Relaxed structures from a DFT study of Sr on Si's site in Si3N4 (P63/m)

They can include metastable forms and reference structures, such as a clean host or a free molecule. Learned potentials proposed many of the starting structures, and made any amorphous part.

A periodic cell (N48Si35Sr, charge -1, net moment 1 μB), relaxed in DD-RSH-CAM:
84
Lattice="3.8028 -6.5866 5.8122 -7.6055 0 5.8122 -3.8028 -6.5866 -5.8122" pbc="T T T"
Sr -3.857 -6.115 -5.105
N -2.811 -8.73 -2.186
N -2.365 -4.548 -2.2
N -6.323 -6.411 -2.141
N -1.121 -11.115 -0.873
Si -3.602 -9.256 -0.73
N -5.182 -8.531 -0.73
N -9.039 -6.753 -0.706
N -1.481 -6.751 -0.742
Si -6.168 -5.423 -0.734
Si -1.593 -5.03 -0.744
N -4.745 -4.458 -0.704
N -1.365 -1.891 -0.716
N -7.581 -8.778 0.719
N -2.817 -8.734 0.72
N 0.035 -8.472 0.735
Si -5.996 -8.085 0.731
Si -8.915 -7.724 0.733
Si -1.456 -7.687 0.72
N -6.195 -6.366 0.739
N -2.387 -4.557 0.73
Si -3.994 -3.925 0.723
N -3.841 -2.203 0.731
Si -2.291 -1.517 0.721
Si -2.5 -11.982 2.234
Si -5.435 -11.633 2.195
N -3.866 -10.948 2.168
Si -3.599 -9.251 2.178
N -5.184 -8.533 2.186
N -9.035 -6.758 2.176
N -1.48 -6.754 2.181
Si -6.172 -5.427 2.194
Si 1.395 -5.419 2.178
Si -9.086 -4.965 2.16
Si -1.588 -5.041 2.185
N -4.771 -4.426 2.182
N 0.005 -4.369 2.176
Si 0.207 -2.666 2.183
Si -7.36 -2.643 2.195
N -1.37 -1.898 2.162
N -1.093 -11.145 2.328
N -7.49 -4.35 2.252
Si -0.219 -10.543 3.574
N -7.627 -8.772 3.644
N -0.017 -8.805 3.63
N -2.783 -8.726 3.613
Si -6.031 -8.112 3.646
Si 1.554 -8.108 3.607
Si -8.998 -7.723 3.637
Si -1.369 -7.735 3.613
N -6.191 -6.377 3.643
N 1.27 -6.412 3.585
N -2.428 -4.583 3.634
Si -4.009 -3.896 3.632
N -3.815 -2.188 3.625
Si -2.235 -1.503 3.643
Si -5.175 -1.116 3.648
N -6.215 -11.171 3.657
Si -7.851 -10.518 3.692
N -6.577 -2.134 3.658
N -3.691 -10.935 5.026
Si 1.296 -5.4 5.024
Si -5.287 -11.546 5.106
Si -3.555 -9.231 5.068
N -5.138 -8.535 5.071
N -1.426 -6.785 5.077
Si -6.214 -5.417 5.085
Si -1.626 -5.063 5.089
N -7.595 -4.369 5.105
N -4.824 -4.381 5.075
N -0.069 -4.365 5.077
Si -7.395 -2.662 5.087
N -5.96 -11.078 6.542
N -2.783 -8.732 6.541
Si -5.941 -8.101 6.537
Si -1.394 -7.716 6.538
N -6.146 -6.355 6.529
N 1.285 -6.374 6.536
N -2.456 -4.628 6.538
Si -4.019 -3.91 6.54
N -6.592 -2.108 6.543
N -5.131 -8.522 8.008
N -1.43 -6.776 7.997
N -4.815 -4.393 7.972

A periodic cell (N48Si35Sr, charge -2), relaxed in DD-RSH-CAM:
84
Lattice="3.8028 -6.5866 5.8122 -7.6055 0 5.8122 -3.8028 -6.5866 -5.8122" pbc="T T T"
Sr -3.864 -6.112 -5.109
N -2.813 -8.732 -2.182
N -2.361 -4.556 -2.198
N -6.343 -6.416 -2.135
N -1.121 -11.148 -0.888
Si -3.597 -9.247 -0.715
N -5.188 -8.531 -0.73
N -9.034 -6.766 -0.714
N -1.469 -6.761 -0.738
Si -6.17 -5.418 -0.734
Si -1.586 -5.052 -0.741
N -4.739 -4.468 -0.703
N -1.37 -1.887 -0.717
N -7.582 -8.776 0.711
N -2.827 -8.716 0.722
N 0.01 -8.622 0.737
Si -5.998 -8.08 0.735
Si -1.344 -7.757 0.725
Si -8.918 -7.726 0.735
N -6.2 -6.361 0.74
N -2.38 -4.557 0.73
Si -3.987 -3.932 0.721
N -3.844 -2.207 0.735
Si -2.296 -1.519 0.719
Si -2.51 -11.987 2.236
Si -5.436 -11.632 2.196
N -3.869 -10.945 2.167
Si -3.598 -9.238 2.169
N -5.192 -8.532 2.188
N -9.03 -6.771 2.183
N -1.479 -6.764 2.185
Si -6.174 -5.422 2.199
Si 1.405 -5.418 2.167
Si -1.582 -5.063 2.182
Si -9.081 -4.981 2.165
N -4.766 -4.431 2.179
N 0.006 -4.369 2.178
Si 0.206 -2.669 2.188
Si -7.391 -2.631 2.187
N -1.372 -1.894 2.163
N -1.092 -11.184 2.346
N -7.49 -4.346 2.255
Si -0.213 -10.547 3.569
N -7.625 -8.774 3.624
N -2.793 -8.725 3.617
Si 1.542 -8.112 3.593
Si -1.374 -7.738 3.607
N -6.187 -6.371 3.644
N 1.256 -6.415 3.577
N -2.424 -4.584 3.632
Si -4.003 -3.898 3.627
N -3.816 -2.191 3.613
Si -2.239 -1.503 3.644
Si -5.18 -1.125 3.641
N -6.213 -11.178 3.659
Si -7.847 -10.513 3.702
N -0.024 -8.813 3.659
Si -6.033 -8.11 3.657
Si -8.994 -7.728 3.651
N -6.589 -2.13 3.651
N -3.69 -10.93 5.022
Si 1.287 -5.407 5.015
Si -5.28 -11.559 5.105
Si -3.585 -9.217 5.071
N -5.159 -8.531 5.08
N -1.431 -6.787 5.079
Si -6.204 -5.413 5.095
Si -1.625 -5.064 5.088
N -7.593 -4.367 5.103
N -4.82 -4.363 5.067
N -0.071 -4.362 5.079
Si -7.403 -2.662 5.084
N -5.939 -11.132 6.543
N -2.791 -8.732 6.54
Si -6.072 -8.11 6.537
Si -1.401 -7.721 6.535
N 1.272 -6.378 6.535
N -6.095 -6.322 6.527
N -2.458 -4.629 6.537
Si -4.02 -3.908 6.542
N -6.597 -2.108 6.543
N -5.154 -8.52 8
N -1.432 -6.777 7.994
N -4.812 -4.377 7.979

A periodic cell (N48Si35Sr, charge -1, net moment 1 μB), relaxed in DD-RSH-CAM:
84
Lattice="3.8028 -6.5866 5.8122 -7.6055 0 5.8122 -3.8028 -6.5866 -5.8122" pbc="T T T"
Sr -3.855 -6.118 -5.106
N -2.817 -8.727 -2.18
N -2.362 -4.566 -2.196
N -6.336 -6.412 -2.14
N -1.126 -11.134 -0.869
Si -3.609 -9.253 -0.722
N -5.191 -8.531 -0.731
N -9.029 -6.767 -0.712
N -1.45 -6.765 -0.731
Si -6.169 -5.416 -0.739
Si -1.582 -5.041 -0.74
N -4.741 -4.457 -0.714
N -1.376 -1.893 -0.719
N -7.579 -8.776 0.732
N -2.832 -8.718 0.724
N 0.012 -8.64 0.729
Si -5.999 -8.076 0.732
Si -8.917 -7.727 0.734
Si -1.424 -7.715 0.724
N -6.195 -6.358 0.736
N -2.383 -4.569 0.729
Si -3.989 -3.933 0.717
N -3.846 -2.21 0.712
Si -2.3 -1.518 0.72
Si -2.512 -11.986 2.232
Si -5.438 -11.638 2.195
N -3.873 -10.946 2.166
Si -3.609 -9.248 2.177
N -5.197 -8.532 2.191
N -9.02 -6.775 2.187
N -1.452 -6.77 2.178
Si -6.172 -5.419 2.193
Si 1.408 -5.401 2.182
Si -1.579 -5.053 2.182
Si -9.082 -4.984 2.163
N -4.768 -4.426 2.175
N 0.007 -4.365 2.178
Si 0.203 -2.663 2.185
Si -7.381 -2.638 2.19
N -1.375 -1.897 2.16
N -1.097 -11.168 2.326
N -7.493 -4.348 2.256
Si -0.214 -10.559 3.558
N -0.021 -8.81 3.569
N -2.799 -8.72 3.618
Si 1.55 -8.1 3.603
Si -9.001 -7.731 3.646
Si -1.38 -7.741 3.612
N -6.185 -6.365 3.645
N 1.263 -6.407 3.583
N -2.427 -4.597 3.628
Si -4.003 -3.898 3.624
N -3.816 -2.192 3.613
Si -2.241 -1.5 3.642
Si -5.179 -1.124 3.641
N -6.212 -11.179 3.661
Si -7.843 -10.525 3.715
N -7.622 -8.771 3.713
Si -6.028 -8.097 3.652
N -6.592 -2.128 3.651
N -3.694 -10.931 5.023
Si 1.286 -5.402 5.027
Si -5.283 -11.563 5.109
Si -3.577 -9.226 5.074
N -5.159 -8.522 5.084
N -1.425 -6.792 5.075
Si -6.202 -5.4 5.089
Si -1.628 -5.068 5.087
N -7.592 -4.365 5.107
N -4.819 -4.361 5.07
N -0.076 -4.363 5.079
Si -7.401 -2.658 5.085
N -5.946 -11.121 6.545
N -2.796 -8.729 6.541
Si -5.983 -8.062 6.539
Si -1.401 -7.722 6.536
N 1.269 -6.379 6.535
N -6.106 -6.317 6.533
N -2.46 -4.636 6.537
Si -4.016 -3.907 6.544
N -6.596 -2.107 6.543
N -5.156 -8.514 7.999
N -1.43 -6.781 7.992
N -4.808 -4.368 7.987

A periodic cell (N48Si35Sr, net moment 2 μB), relaxed in DD-RSH-CAM:
84
Lattice="3.8028 -6.5866 5.8122 -7.6055 0 5.8122 -3.8028 -6.5866 -5.8122" pbc="T T T"
Sr -3.825 -6.192 -5.187
N -2.813 -8.727 -2.19
N -6.244 -6.373 -2.181
N -2.36 -4.566 -2.195
N -1.126 -11.112 -0.843
Si -3.606 -9.247 -0.733
N -5.181 -8.512 -0.74
N -9.013 -6.76 -0.721
N -1.458 -6.764 -0.738
Si -6.17 -5.397 -0.736
Si -1.573 -5.044 -0.735
N -4.74 -4.44 -0.717
N -1.362 -1.882 -0.724
N -7.572 -8.771 0.731
N -2.823 -8.729 0.72
Si -5.997 -8.067 0.721
Si -8.905 -7.726 0.728
Si -1.427 -7.711 0.713
N -6.19 -6.347 0.723
N -2.384 -4.562 0.725
Si -3.987 -3.924 0.728
N -3.845 -2.204 0.709
Si -2.296 -1.53 0.71
N 0 -8.651 0.821
Si -9.085 -4.983 2.148
N -1.36 -1.891 2.142
Si -2.598 -12.014 2.182
Si -5.455 -11.627 2.189
N -3.881 -10.922 2.154
Si -3.623 -9.214 2.172
N -5.203 -8.515 2.186
N -9.027 -6.77 2.18
N -1.442 -6.767 2.169
Si -6.176 -5.409 2.188
Si 1.409 -5.398 2.167
Si -1.576 -5.045 2.177
N -4.773 -4.41 2.175
N 0.009 -4.365 2.169
N -7.501 -4.34 2.241
Si 0.217 -2.667 2.174
Si -7.378 -2.632 2.181
N -1.085 -11.222 2.377
Si -0.158 -10.505 3.631
N -0.014 -8.79 3.584
N -2.793 -8.723 3.611
Si -6.038 -8.088 3.649
Si 1.572 -8.084 3.599
Si -9.003 -7.726 3.638
Si -1.386 -7.724 3.61
N -6.186 -6.359 3.637
N 1.276 -6.397 3.577
N -2.426 -4.587 3.62
Si -4.001 -3.881 3.623
N -3.798 -2.167 3.61
N -6.585 -2.124 3.64
Si -2.213 -1.499 3.624
Si -5.177 -1.12 3.634
N -6.217 -11.175 3.659
Si -7.849 -10.517 3.716
N -7.626 -8.767 3.72
N -3.7 -10.924 5.014
Si 1.28 -5.384 5.006
Si -5.291 -11.556 5.107
Si -3.581 -9.216 5.071
N -5.173 -8.531 5.079
N -1.425 -6.783 5.07
Si -6.195 -5.398 5.082
Si -1.633 -5.059 5.082
N -7.588 -4.366 5.1
N -0.08 -4.355 5.075
N -4.819 -4.348 5.066
Si -7.387 -2.664 5.074
N -5.98 -11.122 6.54
N -2.793 -8.719 6.533
Si -5.986 -8.067 6.535
Si -1.398 -7.713 6.53
N 1.277 -6.375 6.519
N -6.109 -6.323 6.524
N -2.464 -4.63 6.533
Si -4.018 -3.9 6.542
N -6.583 -2.111 6.531
N -5.15 -8.507 7.996
N -1.402 -6.765 7.989
N -4.809 -4.364 7.989

A periodic cell (N48Si35Sr, charge +1, net moment 3 μB), relaxed in DD-RSH-CAM:
84
Lattice="3.8028 -6.5866 5.8122 -7.6055 0 5.8122 -3.8028 -6.5866 -5.8122" pbc="T T T"
Sr -3.823 -6.261 -5.104
N -2.802 -8.741 -2.178
N -6.241 -6.37 -2.174
N -2.37 -4.564 -2.195
N -1.113 -11.19 -0.919
Si -3.619 -9.221 -0.726
N -5.185 -8.504 -0.735
N -9.022 -6.761 -0.719
N -1.451 -6.758 -0.733
Si -6.173 -5.391 -0.728
Si -1.578 -5.036 -0.735
N -4.748 -4.426 -0.717
N -1.362 -1.889 -0.72
N -7.565 -8.77 0.733
N -2.812 -8.74 0.724
N -0.001 -8.665 0.718
Si -5.995 -8.057 0.729
Si -8.897 -7.729 0.728
Si -1.425 -7.698 0.719
N -6.193 -6.341 0.728
N -2.384 -4.557 0.728
Si -3.99 -3.924 0.729
N -3.843 -2.203 0.701
Si -2.293 -1.546 0.715
Si -9.092 -4.977 2.149
N -1.355 -1.888 2.149
Si -2.606 -12.011 2.203
Si -5.454 -11.635 2.18
N -3.886 -10.923 2.154
Si -3.625 -9.215 2.176
N -5.2 -8.512 2.19
N -9.03 -6.768 2.178
N -1.435 -6.761 2.175
Si -6.179 -5.404 2.192
Si 1.409 -5.39 2.161
Si -1.58 -5.042 2.179
N -4.777 -4.407 2.176
N 0.011 -4.367 2.185
N -7.509 -4.339 2.236
Si 0.222 -2.67 2.179
Si -7.373 -2.633 2.181
N -1.095 -11.208 2.372
N -0.009 -8.779 3.541
Si -7.797 -10.475 3.633
Si -0.165 -10.501 3.631
N -2.789 -8.725 3.611
Si 1.589 -8.094 3.6
Si -9.011 -7.711 3.64
Si -1.392 -7.721 3.608
N -6.192 -6.356 3.64
N 1.354 -6.374 3.607
N -2.427 -4.58 3.622
Si -4.007 -3.879 3.62
N -3.799 -2.166 3.61
N -6.587 -2.121 3.643
Si -2.217 -1.497 3.629
Si -5.179 -1.12 3.636
N -6.223 -11.185 3.653
N -7.626 -8.757 3.73
Si -6.02 -8.074 3.653
N -3.709 -10.924 5.017
Si 1.195 -5.432 5.046
Si -5.296 -11.562 5.115
Si -3.576 -9.216 5.072
N -5.161 -8.522 5.077
N -1.392 -6.775 5.068
Si -6.202 -5.396 5.083
Si -1.645 -5.054 5.08
N -7.593 -4.367 5.104
N -4.822 -4.348 5.067
N -0.083 -4.341 5.089
Si -7.383 -2.67 5.077
N -6.007 -11.139 6.54
N -2.792 -8.716 6.533
Si -5.983 -8.072 6.533
Si -1.397 -7.716 6.531
N 1.274 -6.377 6.531
N -6.12 -6.327 6.531
N -2.469 -4.635 6.529
Si -4.016 -3.893 6.526
N -6.575 -2.12 6.535
N -5.153 -8.514 7.992
N -1.398 -6.766 7.987
N -4.811 -4.352 7.979

A periodic cell (N48Si35Sr, charge +2, net moment 2 μB), relaxed in DD-RSH-CAM:
84
Lattice="3.8028 -6.5866 5.8122 -7.6055 0 5.8122 -3.8028 -6.5866 -5.8122" pbc="T T T"
N -2.853 -8.748 -2.166
N -6.29 -6.435 -2.181
N -2.384 -4.549 -2.198
Si -1.433 -7.782 -2.15
N -1.12 -11.056 -0.867
Si -3.727 -9.263 -0.76
Si -6.2 -5.478 -0.757
Si -1.554 -5.024 -0.793
N -5.286 -8.584 -0.746
N -9.035 -6.806 -0.709
N -1.55 -6.758 -0.75
N -4.795 -4.459 -0.714
N -1.388 -2.002 -0.729
Sr -0.753 -9.365 0.721
N -3.072 -8.497 0.718
Si -6.076 -8.127 0.724
Si -9.011 -7.764 0.738
Si -2.371 -6.919 0.731
N -6.196 -6.4 0.724
N -2.512 -4.951 0.742
Si -4.06 -3.965 0.734
N -3.773 -2.271 0.689
Si -2.216 -1.509 0.718
N -7.652 -8.808 0.755
N -3.835 -10.974 2.134
Si -2.425 -12.03 2.184
Si -3.702 -9.267 2.201
N -5.274 -8.574 2.205
N -9.027 -6.821 2.2
N -1.528 -6.763 2.195
Si -6.218 -5.468 2.179
Si 1.382 -5.447 2.21
N -4.818 -4.46 2.192
N -7.571 -4.404 2.214
N 0.006 -4.393 2.167
Si -7.271 -2.711 2.232
Si 0.184 -2.667 2.182
N -1.421 -2.03 2.168
N -1.089 -11.079 2.303
Si -9.12 -5.119 2.256
Si -1.554 -5.033 2.286
N 0.025 -8.813 3.453
N -6.213 -11.202 3.61
Si -0.242 -10.558 3.594
N -2.739 -8.802 3.566
Si 1.604 -8.088 3.633
Si -1.362 -7.767 3.6
N -6.267 -6.388 3.642
N 1.27 -6.411 3.622
Si -4.038 -3.931 3.648
N -3.838 -2.232 3.613
Si -2.274 -1.546 3.61
Si -5.174 -1.169 3.638
Si -7.854 -10.58 3.65
Si -6.046 -8.095 3.653
N -2.441 -4.601 3.667
N -6.514 -2.245 3.69
N -7.629 -8.806 3.821
Si -5.314 -11.699 4.971
N -3.759 -10.995 5.039
Si -3.472 -9.306 5.032
N -4.958 -8.39 4.986
N -1.405 -6.837 5.066
Si -6.229 -5.451 5.087
Si 1.36 -5.433 5.078
Si -1.611 -5.099 5.109
N -4.833 -4.454 5.088
N -7.598 -4.396 5.137
N -0.046 -4.385 5.111
Si -7.391 -2.669 5.107
N -6.013 -11.093 6.524
N -2.736 -8.817 6.535
Si -5.423 -7.965 6.547
Si -1.335 -7.771 6.529
N -6.193 -6.458 6.543
N 1.332 -6.406 6.533
N -2.463 -4.659 6.532
Si -4.03 -3.943 6.533
N -6.079 -9.82 6.583
N -6.614 -2.169 6.558
N -1.42 -6.826 7.985
Si -1.605 -5.092 7.96
N -4.823 -4.444 7.963
N -4.92 -8.351 8.104
